Relaxed structures: HfGeO4

One point defect at a time was put into HfGeO4: O vacancy (next to 1 Ge and 2 Hf); Hf vacancy; H interstitial. The perfect cell has 24 atoms. Its lattice was held, and the atoms relaxed.

A neutral O vacancy (next to 1 Ge and 2 Hf) in HfGeO4 (Cmmm), 24-atom cell, relaxed in PBEsol (GPAW):
{"group": "Imm2", "cell": {"a": 6.652, "b": 12.199, "c": 6.535}, "sites": [["Ge", "2a", 0, 0, 0.9924], ["Ge", "2b", 0, 0.5, 0.0806], ["Ge", "4d", 0, 0.2511, 0.9986], ["Hf", "4d", 0, 0.1241, 0.4909], ["Hf", "4d", 0, 0.3719, 0.5106], ["O", "2a", 0, 0, 0.2826], ["O", "2a", 0, 0, 0.7026], ["O", "2b", 0, 0.5, 0.6883], ["O", "4d", 0, 0.2498, 0.707], ["O", "4d", 0, 0.2503, 0.2866], ["O", "8e", 0.1853, 0.1236, 0.9912], ["O", "8e", 0.186, 0.3718, 0.0028]]}

A neutral Hf vacancy in HfGeO4 (Cmmm), 24-atom cell, spin-polarized, relaxed in PBEsol (GPAW):
{"group": "Immm", "cell": {"a": 6.535, "b": 6.652, "c": 12.199}, "sites": [["Ge", "4i", 0, 0, 0.1316], ["Ge", "4i", 0, 0, 0.379], ["Hf", "2b", 0, 0.5, 0.5], ["Hf", "4j", 0, 0.5, 0.2333], ["O", "4g", 0, 0.164, 0], ["O", "4h", 0, 0.1869, 0.5], ["O", "8l", 0, 0.1863, 0.2495], ["O", "8m", 0.2084, 0.5, 0.3719], ["O", "8m", 0.2251, 0.5, 0.1267]]}

A neutral H interstitial in HfGeO4 (Cmmm), 24-atom cell, relaxed in PBEsol (GPAW):
25
Lattice="0 -6.5349 0 0 0 -6.6523 6.0995 3.2675 3.3261" pbc="T T T"
O 0.041 -1.889 -6.62
O 1.552 0.061 -5.549
O 1.552 -3.317 -4.512
Hf 1.552 0.085 -3.546
O 0.057 -1.335 -3.377
O 3.048 -1.335 -3.377
Ge 6.015 -3.272 -3.309
Ge 0.051 -3.231 -3.284
Ge 3.053 -3.231 -3.284
Hf 4.605 0.006 -3.292
O 0.029 -5.136 -3.25
O 3.076 1.399 -3.25
O 4.567 -3.205 -2.072
O 1.552 -3.137 -2.047
H 1.552 -1.177 -1.422
O 1.552 -0.181 -1.339
O 4.664 -0.032 -1.212
O 0.023 -4.668 -0.081
O 3.082 -4.668 -0.081
Hf 4.599 -3.261 0.034
O 3.063 -1.889 0.032
Ge 3.188 -0.005 0.017
Hf 1.552 -3.317 0.073
O 4.637 0.063 1.254
O 4.54 -3.3 2.114
